Relaxed structures: Mn2IrRh2PtAl2

The Rh and Ir atoms of Mn2IrRh2PtAl2 were arranged in different patterns on the sites that they share. All patterns used one cell of 16 atoms with 6 of these sites, and the atoms and the lattice relaxed.

Mn2IrRh2PtAl2 (P-4m2), P-4m2 order with 100% unlike pairs, spin-polarized, relaxed in r2SCAN:
{"group": "P-4m2", "cell": {"a": 4.276, "c": 6.055}, "sites": [["Al", "2g", 0, 0.5, 0.2437], ["Ir", "1b", 0.5, 0.5, 0], ["Mn", "2g", 0, 0.5, 0.7525], ["Pt", "1d", 0, 0, 0.5], ["Rh", "1a", 0, 0, 0], ["Rh", "1c", 0.5, 0.5, 0.5]]}

Mn2IrRh2PtAl2 (P-4m2), P-4m2 order with 100% unlike pairs, spin-polarized, relaxed in PBEsol:
{"group": "P-4m2", "cell": {"a": 4.248, "c": 6.014}, "sites": [["Al", "2g", 0, 0.5, 0.2457], ["Ir", "1b", 0.5, 0.5, 0], ["Mn", "2g", 0, 0.5, 0.753], ["Pt", "1d", 0, 0, 0.5], ["Rh", "1a", 0, 0, 0], ["Rh", "1c", 0.5, 0.5, 0.5]]}

Mn2IrRh2PtAl2 (P-4m2), P-4m2 order with 100% unlike pairs, spin-polarized, relaxed in r2SCAN+rVV10:
{"group": "P-4m2", "cell": {"a": 4.263, "c": 6.036}, "sites": [["Al", "2g", 0, 0.5, 0.2439], ["Ir", "1b", 0.5, 0.5, 0], ["Mn", "2g", 0, 0.5, 0.7525], ["Pt", "1d", 0, 0, 0.5], ["Rh", "1a", 0, 0, 0], ["Rh", "1c", 0.5, 0.5, 0.5]]}

Mn2IrRh2PtAl2 (P-4m2), P-4m2 order with 67% unlike pairs, spin-polarized, relaxed in r2SCAN:
{"group": "P-4m2", "cell": {"a": 4.278, "c": 6.048}, "sites": [["Al", "2g", 0, 0.5, 0.2438], ["Ir", "1a", 0, 0, 0], ["Mn", "2g", 0, 0.5, 0.7525], ["Pt", "1d", 0, 0, 0.5], ["Rh", "1b", 0.5, 0.5, 0], ["Rh", "1c", 0.5, 0.5, 0.5]]}

Mn2IrRh2PtAl2 (P-4m2), P-4m2 order with 67% unlike pairs, spin-polarized, relaxed in PBEsol:
{"group": "P-4m2", "cell": {"a": 4.25, "c": 6.012}, "sites": [["Al", "2g", 0, 0.5, 0.2457], ["Ir", "1a", 0, 0, 0], ["Mn", "2g", 0, 0.5, 0.753], ["Pt", "1d", 0, 0, 0.5], ["Rh", "1b", 0.5, 0.5, 0], ["Rh", "1c", 0.5, 0.5, 0.5]]}

Mn2IrRh2PtAl2 (P-4m2), P-4m2 order with 67% unlike pairs, spin-polarized, relaxed in r2SCAN+rVV10:
{"group": "P-4m2", "cell": {"a": 4.265, "c": 6.031}, "sites": [["Al", "2g", 0, 0.5, 0.2441], ["Ir", "1a", 0, 0, 0], ["Mn", "2g", 0, 0.5, 0.7525], ["Pt", "1d", 0, 0, 0.5], ["Rh", "1b", 0.5, 0.5, 0], ["Rh", "1c", 0.5, 0.5, 0.5]]}

Mn2IrRh2PtAl2 (I-4), spin-polarized, relaxed in PBEsol:
{"group": "I-4", "cell": {"a": 6.005, "c": 12.04}, "sites": [["Al", "8g", 0.2483, 0.25, 0.8777], ["Ir", "2b", 0, 0, 0.5], ["Ir", "2c", 0, 0.5, 0.25], ["Mn", "8g", 0.2492, 0.7499, 0.8769], ["Pt", "4e", 0, 0, 0.2501], ["Rh", "2a", 0, 0, 0], ["Rh", "2d", 0, 0.5, 0.75], ["Rh", "4f", 0, 0.5, 0.0004]]}

Mn2IrRh2PtAl2 (I-4), spin-polarized, relaxed in r2SCAN+rVV10:
{"group": "I-4", "cell": {"a": 6.026, "c": 12.08}, "sites": [["Al", "8g", 0.2495, 0.2499, 0.8781], ["Ir", "2b", 0, 0, 0.5], ["Ir", "2c", 0, 0.5, 0.25], ["Mn", "8g", 0.2488, 0.7499, 0.8769], ["Pt", "4e", 0, 0, 0.2499], ["Rh", "2a", 0, 0, 0], ["Rh", "2d", 0, 0.5, 0.75], ["Rh", "4f", 0, 0.5, 0.0002]]}

Mn2IrRh2PtAl2 (P-4m2), P-4m2 order with 33% unlike pairs, spin-polarized, relaxed in r2SCAN:
{"group": "P-4m2", "cell": {"a": 4.273, "c": 6.058}, "sites": [["Al", "2g", 0, 0.5, 0.2436], ["Ir", "1c", 0.5, 0.5, 0.5], ["Mn", "2g", 0, 0.5, 0.7552], ["Pt", "1d", 0, 0, 0.5], ["Rh", "1a", 0, 0, 0], ["Rh", "1b", 0.5, 0.5, 0]]}

Mn2IrRh2PtAl2 (P-4m2), P-4m2 order with 33% unlike pairs, spin-polarized, relaxed in PBEsol:
{"group": "P-4m2", "cell": {"a": 4.246, "c": 6.018}, "sites": [["Al", "2g", 0, 0.5, 0.2434], ["Ir", "1c", 0.5, 0.5, 0.5], ["Mn", "2g", 0, 0.5, 0.7547], ["Pt", "1d", 0, 0, 0.5], ["Rh", "1a", 0, 0, 0], ["Rh", "1b", 0.5, 0.5, 0]]}

Mn2IrRh2PtAl2 (P-4m2), P-4m2 order with 33% unlike pairs, spin-polarized, relaxed in r2SCAN+rVV10:
{"group": "P-4m2", "cell": {"a": 4.26, "c": 6.039}, "sites": [["Al", "2g", 0, 0.5, 0.2436], ["Ir", "1c", 0.5, 0.5, 0.5], ["Mn", "2g", 0, 0.5, 0.7552], ["Pt", "1d", 0, 0, 0.5], ["Rh", "1a", 0, 0, 0], ["Rh", "1b", 0.5, 0.5, 0]]}
